Crystal record: Hf3ZrS2 (P-3m1)

This crystal was derived from Zr2S (P-3m1) by replacing 75% of the Zr by Hf in an ordered pattern.

The DFT code relaxed the cell in r2SCAN, with the DFT code's soft PAW datasets, plane waves to 500 eV, Gaussian smearing of 0.1 eV. A copy was also relaxed with the hybrid HSE06, PBEsol and the machine-learned potential PET-OMat-S.

Computing times, on virtual CPUs of a shared AMD EPYC server
Method | k-points | One run
r2SCAN | 6×5×5 | 71 s on 1 CPU
PBEsol | 6×5×5 | 46 s on 1 CPU
r2SCAN+SOC | 6×5×5 | 88 s on 4 CPUs
HSE06 | 6×5×5 | 55 s on 8 CPUs
PET-OMat-S | n/a | 1 s on 1 CPU
One run is the wall time to compute the 12-atom cell from scratch, at fixed geometry with those k-points, plus any analysis of its bands, orbitals and charges, which differs between methods.

The formation energy's elemental references include the S8 molecule. HSE06 tends to make a metal's bands too wide and its moments too large, so a GGA is often nearer to measurement. The density of states is a broadened average over interpolated bands, and can be 20% or more from the value at the Fermi level itself.

Formation energy (eV/atom): r2SCAN gives −1.179, HSE06 gives −1.164, PBEsol gives −1.119, PET-OMat-S gives −1.026
Volume per atom (Å³): r2SCAN gives 19.56, HSE06 gives 19.48, PBEsol gives 19.01, PET-OMat-S gives 19.62
Bulk modulus (GPa): PBEsol gives 141, PET-OMat-S gives 131
Density of states within 0.4 eV of E_F (states/eV per atom): r2SCAN gives 0.31, HSE06 gives 0.24, PBEsol gives 0.39
Shear modulus (GPa): PBEsol gives 57, PET-OMat-S gives 65
Debye temperature from elasticity (K): PBEsol gives 297, PET-OMat-S gives 319

It has no band gap in r2SCAN, and the states at the Fermi level are mainly Hf d and Zr d. It has none in HSE06 either.

At 0 K, r2SCAN finds no imaginary vibration at the zone centre.

Trigonal, P-3m1 (No. 164), with a = 6.903 Å, c = 5.687 Å
S 1a (0, 0, 0), 3e (0, 1/2, 0)
Hf 6i (0.3331, 0.1665, 0.292)
Zr 2d (1/3, 2/3, 0.292)